Relaxed structures: CuTaN2

Biaxial strain was applied to CuTaN2 in the (10-10) plane. Positive strain is tensile. The atoms and the rest of the lattice relaxed, so that the only stress is the imposed one.

CuTaN2 (R-3m), unstable to distortion according to a learned potential, relaxed in PBE (GPAW):
{"group": "R-3m", "cell": {"a": 3.154, "c": 17.613}, "sites": [["Cu", "3a", 0, 0, 0], ["N", "6c", 0, 0, 0.1062], ["Ta", "3b", 0, 0, 0.5]]}

CuTaN2 (R-3m), -1.6% biaxial strain in the (10-10) plane, relaxed in r2SCAN (VASP):
{"group": "C2/m", "cell": {"a": 5.496, "b": 3.092, "c": 5.992, "beta": 107.39}, "sites": [["Cu", "2a", 0, 0, 0], ["N", "4i", 0.1093, 0, 0.3183], ["Ta", "2d", 0, 0.5, 0.5]]}

CuTaN2 (R-3m), -1.6% biaxial strain in the (10-10) plane, relaxed in PBE (GPAW):
{"group": "C2/m", "cell": {"a": 5.517, "b": 3.104, "c": 6.053, "beta": 107.36}, "sites": [["Cu", "2a", 0, 0, 0], ["N", "4i", 0.1093, 0, 0.3186], ["Ta", "2d", 0, 0.5, 0.5]]}

CuTaN2 (R-3m), -0.8% biaxial strain in the (10-10) plane, relaxed in r2SCAN (VASP):
{"group": "C2/m", "cell": {"a": 5.469, "b": 3.118, "c": 6.044, "beta": 107.5}, "sites": [["Cu", "2a", 0, 0, 0], ["N", "4i", 0.1071, 0, 0.3183], ["Ta", "2d", 0, 0.5, 0.5]]}

CuTaN2 (R-3m), -0.8% biaxial strain in the (10-10) plane, relaxed in PBE (GPAW):
{"group": "C2/m", "cell": {"a": 5.489, "b": 3.129, "c": 6.103, "beta": 107.38}, "sites": [["Cu", "2a", 0, 0, 0], ["N", "4i", 0.1074, 0, 0.3186], ["Ta", "2d", 0, 0.5, 0.5]]}

CuTaN2 (R-3m), +0.8% biaxial strain in the (10-10) plane, relaxed in r2SCAN (VASP):
{"group": "C2/m", "cell": {"a": 5.418, "b": 3.168, "c": 6.129, "beta": 107.1}, "sites": [["Cu", "2a", 0, 0, 0], ["N", "4i", 0.1056, 0, 0.3185], ["Ta", "2d", 0, 0.5, 0.5]]}

CuTaN2 (R-3m), +0.8% biaxial strain in the (10-10) plane, relaxed in PBE (GPAW):
{"group": "C2/m", "cell": {"a": 5.438, "b": 3.179, "c": 6.189, "beta": 107.02}, "sites": [["Cu", "2a", 0, 0, 0], ["N", "4i", 0.1055, 0, 0.3189], ["Ta", "2d", 0, 0.5, 0.5]]}

CuTaN2 (R-3m), +1.6% biaxial strain in the (10-10) plane, relaxed in r2SCAN (VASP):
{"group": "C2/m", "cell": {"a": 5.394, "b": 3.193, "c": 6.169, "beta": 106.86}, "sites": [["Cu", "2a", 0, 0, 0], ["N", "4i", 0.1052, 0, 0.3187], ["Ta", "2d", 0, 0.5, 0.5]]}

CuTaN2 (R-3m), +1.6% biaxial strain in the (10-10) plane, relaxed in PBE (GPAW):
{"group": "C2/m", "cell": {"a": 5.413, "b": 3.204, "c": 6.23, "beta": 106.77}, "sites": [["Cu", "2a", 0, 0, 0], ["N", "4i", 0.105, 0, 0.3191], ["Ta", "2d", 0, 0.5, 0.5]]}

CuTaN2 (R-3m), +1.6% biaxial strain in the (10-10) plane, other dimensions held, relaxed in r2SCAN (VASP):
{"group": "C2/m", "cell": {"a": 5.443, "b": 3.193, "c": 6.177, "beta": 107.08}, "sites": [["Cu", "2a", 0, 0, 0], ["N", "4i", 0.1057, 0, 0.3194], ["Ta", "2d", 0, 0.5, 0.5]]}

CuTaN2 (R-3m), +1.6% biaxial strain in the (10-10) plane, other dimensions held, relaxed in PBE (GPAW):
{"group": "C2/m", "cell": {"a": 5.463, "b": 3.204, "c": 6.237, "beta": 106.98}, "sites": [["Cu", "2a", 0, 0, 0], ["N", "4i", 0.1057, 0, 0.3198], ["Ta", "2d", 0, 0.5, 0.5]]}
